Relaxed structures: SrPd2Al

Films of SrPd2Al were cut with (10-10) or (11-20) faces. Each has the bulk's composition, and bare surfaces. Indices refer to the conventional cell of the ordered crystal (R-3m). The in-plane lattice was held at the bulk's, and all atoms relaxed.

SrPd2Al (R-3m), relaxed in PBEsol:
{"group": "R-3m", "cell": {"a": 4.336, "c": 15.855}, "sites": [["Al", "3b", 0, 0, 0.5], ["Pd", "6c", 0, 0, 0.2002], ["Sr", "3a", 0, 0, 0]]}

SrPd2Al (R-3m), relaxed in r2SCAN+rVV10:
{"group": "R-3m", "cell": {"a": 4.344, "c": 15.984}, "sites": [["Al", "3b", 0, 0, 0.5], ["Pd", "6c", 0, 0, 0.2001], ["Sr", "3a", 0, 0, 0]]}

The (10-10) surface of SrPd2Al (R-3m), 10.0 Å film, relaxed in r2SCAN:
32
Lattice="16.1291 0 0 0 4.3586 0 0 0 21.7623" pbc="T T F"
Pd 2.327 2.179 6.649
Pd 8.513 2.179 6.574
Sr 5.402 2.179 6.692
Al 13.589 2.179 6.655
Sr 10.644 0 7.616
Pd 7.437 0 7.748
Pd 13.899 0 7.662
Al 2.672 0 7.877
Pd 12.758 2.179 8.943
Sr 0.051 2.179 8.953
Al 8.026 2.179 8.968
Pd 3.279 2.179 9.109
Pd 8.554 0 10.24
Al 13.371 0 10.18
Sr 5.396 0 10.323
Pd 2.15 0 10.378
Sr 10.733 2.179 11.439
Pd 13.979 2.179 11.384
Pd 7.575 2.179 11.522
Al 2.758 2.179 11.583
Pd 12.85 0 12.653
Pd 3.371 0 12.82
Al 8.103 0 12.794
Sr 16.078 0 12.809
Al 13.457 2.179 13.885
Pd 8.692 2.179 14.015
Pd 2.231 2.179 14.1
Sr 5.485 2.179 14.147
Al 2.54 0 15.107
Sr 10.727 0 15.07
Pd 13.802 0 15.113
Pd 7.616 0 15.188

The (10-10) surface of SrPd2Al (R-3m), 10.0 Å film, relaxed in PBEsol:
32
Lattice="15.8546 0 0 0 4.3363 0 0 0 21.7623" pbc="T T F"
Pd 8.367 2.168 6.605
Pd 2.227 2.168 6.678
Sr 5.289 2.168 6.708
Al 13.413 2.168 6.657
Sr 10.467 0 7.631
Pd 13.7 0 7.681
Pd 7.294 0 7.767
Al 2.597 0 7.883
Pd 12.528 2.168 8.935
Sr 0.04 2.168 8.992
Al 7.888 2.168 8.989
Pd 3.226 2.168 9.115
Pd 8.435 0 10.244
Al 13.125 0 10.174
Sr 5.299 0 10.315
Pd 2.111 0 10.386
Sr 10.555 2.168 11.447
Pd 13.744 2.168 11.376
Pd 7.42 2.168 11.518
Al 2.729 2.168 11.588
Pd 12.628 0 12.647
Pd 3.326 0 12.828
Al 7.966 0 12.774
Sr 15.815 0 12.771
Al 13.257 2.168 13.88
Pd 8.561 2.168 13.996
Pd 2.154 2.168 14.081
Sr 5.388 2.168 14.131
Al 2.442 0 15.105
Sr 10.566 0 15.054
Pd 13.628 0 15.085
Pd 7.488 0 15.157

The (10-10) surface of SrPd2Al (R-3m), 10.0 Å film, relaxed in r2SCAN+rVV10:
32
Lattice="15.9835 0 0 0 4.3439 0 0 0 21.7623" pbc="T T F"
Pd 8.441 2.172 6.583
Pd 2.261 2.172 6.663
Sr 5.339 2.172 6.69
Al 13.487 2.172 6.654
Sr 10.555 0 7.617
Pd 13.801 0 7.674
Pd 7.361 0 7.758
Al 2.63 0 7.879
Pd 12.636 2.172 8.938
Sr 0.045 2.172 8.977
Al 7.955 2.172 8.974
Pd 3.253 2.172 9.11
Pd 8.493 0 10.242
Al 13.243 0 10.178
Sr 5.347 0 10.32
Pd 2.127 0 10.382
Sr 10.637 2.172 11.442
Pd 13.856 2.172 11.38
Pd 7.49 2.172 11.52
Al 2.741 2.172 11.584
Pd 12.73 0 12.652
Pd 3.347 0 12.824
Al 8.028 0 12.788
Sr 15.938 0 12.786
Al 13.353 2.172 13.883
Pd 8.622 2.172 14.005
Pd 2.183 2.172 14.089
Sr 5.429 2.172 14.145
Al 2.497 0 15.108
Sr 10.644 0 15.072
Pd 13.723 0 15.099
Pd 7.542 0 15.179

The (11-20) surface of SrPd2Al (R-3m), 8.7 Å film, relaxed in r2SCAN:
16
Lattice="7.3644 -0.0437 0 -2.1724 5.5244 0 0 0 19.5043" pbc="T T F"
Pd 4.881 0.634 6.524
Sr 2.596 2.74 6.462
Pd 0.311 4.846 6.524
Al -1.086 2.762 6.673
Sr 0 0 8.591
Al 3.682 -0.022 8.644
Pd 4.963 2.235 8.724
Pd 0.229 3.246 8.724
Pd 4.997 0.462 10.78
Pd 0.195 5.019 10.78
Sr 2.596 2.74 10.913
Al -1.086 2.762 10.86
Al 3.682 -0.022 12.832
Sr 0 0 13.043
Pd 5.08 2.062 12.98
Pd 0.112 3.418 12.98

The (11-20) surface of SrPd2Al (R-3m), 8.7 Å film, relaxed in PBEsol:
16
Lattice="7.2802 0.0005 0 -2.1149 5.4521 0 0 0 19.5043" pbc="T T F"
Pd 4.835 0.645 6.539
Sr 2.583 2.726 6.474
Pd 0.331 4.808 6.539
Al -1.057 2.726 6.668
Sr 0 0 8.59
Al 3.64 0 8.653
Pd 4.911 2.248 8.727
Pd 0.254 3.204 8.727
Pd 4.952 0.478 10.778
Pd 0.214 4.974 10.778
Al -1.057 2.726 10.851
Sr 2.583 2.726 10.914
Al 3.64 0 12.837
Sr 0 0 13.031
Pd 5.028 2.082 12.965
Pd 0.137 3.371 12.965

The (11-20) surface of SrPd2Al (R-3m), 8.7 Å film, relaxed in r2SCAN+rVV10:
16
Lattice="7.3174 -0.0227 0 -2.1431 5.4848 0 0 0 19.5043" pbc="T T F"
Sr 2.587 2.731 6.45
Pd 4.862 0.631 6.533
Pd 0.313 4.831 6.533
Al -1.072 2.742 6.668
Sr 0 0 8.595
Al 3.659 -0.011 8.648
Pd 4.933 2.24 8.725
Pd 0.242 3.222 8.725
Pd 4.972 0.468 10.78
Pd 0.202 4.994 10.78
Al -1.072 2.742 10.856
Sr 2.587 2.731 10.909
Al 3.659 -0.011 12.837
Pd 5.043 2.077 12.972
Pd 0.131 3.385 12.972
Sr 0 0 13.054
